Relaxed structures: Ba4SiGeS4Se4

In Ba4SiGeS4Se4, every S atom was replaced by O or Te. Each began in the structure of Ba4SiGeS4Se4, and the atoms and the lattice relaxed within its symmetry.

Ba4SiGeS4Se4 (Pm), relaxed in vdW-DF2 (VASP):
{"group": "Pm", "cell": {"a": 7.234, "b": 7.043, "c": 9.156, "beta": 108.4}, "sites": [["Ba", "1a", 0.7352, 0, 0.4349], ["Ba", "1a", 0.7857, 0, 0.9523], ["Ba", "1b", 0.2155, 0.5, 0.0473], ["Ba", "1b", 0.2588, 0.5, 0.5658], ["Ge", "1b", 0.7889, 0.5, 0.2059], ["S", "2c", 0.0154, 0.2427, 0.7386], ["S", "2c", 0.9935, 0.2471, 0.2647], ["Se", "1a", 0.3691, 0, 0.0586], ["Se", "1a", 0.4032, 0, 0.6307], ["Se", "1b", 0.5891, 0.5, 0.3778], ["Se", "1b", 0.6295, 0.5, 0.9279], ["Si", "1a", 0.207, 0, 0.7922]]}

Ba4SiGeS4Se4 (Pm), relaxed in r2SCAN+rVV10 (our DFT code):
{"group": "Pm", "cell": {"a": 6.9, "b": 6.829, "c": 9.001, "beta": 108.96}, "sites": [["Ba", "1a", 0.7288, 0, 0.4299], ["Ba", "1a", 0.7912, 0, 0.9558], ["Ba", "1b", 0.2096, 0.5, 0.0437], ["Ba", "1b", 0.2664, 0.5, 0.5706], ["Ge", "1b", 0.7951, 0.5, 0.2098], ["S", "2c", 0.0017, 0.2453, 0.2693], ["S", "2c", 0.0053, 0.2465, 0.7333], ["Se", "1a", 0.3629, 0, 0.0546], ["Se", "1a", 0.4042, 0, 0.6333], ["Se", "1b", 0.5894, 0.5, 0.3729], ["Se", "1b", 0.6362, 0.5, 0.9352], ["Si", "1a", 0.2019, 0, 0.789]]}

Ba4SiGeO4Se4 (Pm), relaxed in PBEsol (our DFT code):
{"group": "Pm", "cell": {"a": 6.68, "b": 6.202, "c": 8.034, "beta": 107.56}, "sites": [["Ba", "1a", 0.8055, 0, 0.4453], ["Ba", "1a", 0.8124, 0, 0.9633], ["Ba", "1b", 0.1866, 0.5, 0.5516], ["Ba", "1b", 0.1896, 0.5, 0.0389], ["Ge", "1b", 0.7725, 0.5, 0.1941], ["O", "2c", 0.0628, 0.2149, 0.7625], ["O", "2c", 0.9471, 0.2742, 0.242], ["Se", "1a", 0.3831, 0, 0.0932], ["Se", "1a", 0.3923, 0, 0.6015], ["Se", "1b", 0.6042, 0.5, 0.41], ["Se", "1b", 0.6205, 0.5, 0.8924], ["Si", "1a", 0.2136, 0, 0.8009]]}

Ba4SiGeO4Se4 (Pm), relaxed in vdW-DF2 (VASP):
{"group": "Pm", "cell": {"a": 6.973, "b": 6.455, "c": 8.283, "beta": 107.34}, "sites": [["Ba", "1a", 0.8028, 0, 0.4464], ["Ba", "1a", 0.8135, 0, 0.9658], ["Ba", "1b", 0.1875, 0.5, 0.55], ["Ba", "1b", 0.1886, 0.5, 0.0375], ["Ge", "1b", 0.7726, 0.5, 0.1949], ["O", "2c", 0.0663, 0.2097, 0.7613], ["O", "2c", 0.9449, 0.2768, 0.2436], ["Se", "1a", 0.3771, 0, 0.0898], ["Se", "1a", 0.3921, 0, 0.604], ["Se", "1b", 0.6039, 0.5, 0.41], ["Se", "1b", 0.6279, 0.5, 0.8928], ["Si", "1a", 0.2116, 0, 0.7991]]}

Ba4SiGeO4Se4 (Pm), relaxed in r2SCAN+rVV10 (our DFT code):
{"group": "Pm", "cell": {"a": 6.711, "b": 6.262, "c": 8.07, "beta": 107.53}, "sites": [["Ba", "1a", 0.8038, 0, 0.4451], ["Ba", "1a", 0.8128, 0, 0.9637], ["Ba", "1b", 0.1886, 0.5, 0.5519], ["Ba", "1b", 0.1891, 0.5, 0.0389], ["Ge", "1b", 0.7754, 0.5, 0.1952], ["O", "2c", 0.0624, 0.212, 0.762], ["O", "2c", 0.9472, 0.2771, 0.242], ["Se", "1a", 0.3802, 0, 0.0907], ["Se", "1a", 0.3904, 0, 0.6026], ["Se", "1b", 0.6063, 0.5, 0.4084], ["Se", "1b", 0.623, 0.5, 0.8956], ["Si", "1a", 0.211, 0, 0.7999]]}

Ba4SiGeTe4Se4 (Pm), unstable to distortion according to a learned potential, relaxed in PBEsol (our DFT code):
{"group": "Pm", "cell": {"a": 6.785, "b": 7.527, "c": 9.515, "beta": 110.13}, "sites": [["Ba", "1a", 0.6567, 0, 0.399], ["Ba", "1a", 0.7984, 0, 0.9603], ["Ba", "1b", 0.201, 0.5, 0.0373], ["Ba", "1b", 0.3406, 0.5, 0.6032], ["Ge", "1b", 0.8039, 0.5, 0.2224], ["Se", "1a", 0.3544, 0, 0.0351], ["Se", "1a", 0.4245, 0, 0.6507], ["Se", "1b", 0.5649, 0.5, 0.3515], ["Se", "1b", 0.6443, 0.5, 0.9567], ["Si", "1a", 0.1994, 0, 0.7796], ["Te", "2c", 0.0414, 0.2273, 0.295], ["Te", "2c", 0.9646, 0.2642, 0.7071]]}

Ba4SiGeTe4Se4 (Pm), unstable to distortion according to a learned potential, relaxed in vdW-DF2 (VASP):
{"group": "Pm", "cell": {"a": 7.515, "b": 7.875, "c": 9.542, "beta": 108.79}, "sites": [["Ba", "1a", 0.6865, 0, 0.4156], ["Ba", "1a", 0.7725, 0, 0.9464], ["Ba", "1b", 0.2288, 0.5, 0.0519], ["Ba", "1b", 0.3097, 0.5, 0.5863], ["Ge", "1b", 0.7835, 0.5, 0.2075], ["Se", "1a", 0.3837, 0, 0.0493], ["Se", "1a", 0.4105, 0, 0.6392], ["Se", "1b", 0.5799, 0.5, 0.3668], ["Se", "1b", 0.6114, 0.5, 0.9389], ["Si", "1a", 0.2188, 0, 0.7931], ["Te", "2c", 0.0146, 0.2359, 0.2749], ["Te", "2c", 0.9928, 0.2551, 0.7275]]}

Ba4SiGeTe4Se4 (Pm), unstable to distortion according to a learned potential, relaxed in r2SCAN+rVV10 (our DFT code):
{"group": "Pm", "cell": {"a": 6.858, "b": 7.605, "c": 9.608, "beta": 110.16}, "sites": [["Ba", "1a", 0.6543, 0, 0.3985], ["Ba", "1a", 0.7988, 0, 0.9608], ["Ba", "1b", 0.2007, 0.5, 0.0369], ["Ba", "1b", 0.3429, 0.5, 0.6033], ["Ge", "1b", 0.8022, 0.5, 0.2213], ["Se", "1a", 0.3559, 0, 0.0334], ["Se", "1a", 0.4233, 0, 0.6533], ["Se", "1b", 0.5673, 0.5, 0.3494], ["Se", "1b", 0.6426, 0.5, 0.9588], ["Si", "1a", 0.201, 0, 0.7806], ["Te", "2c", 0.0371, 0.2308, 0.2931], ["Te", "2c", 0.9684, 0.2614, 0.7088]]}
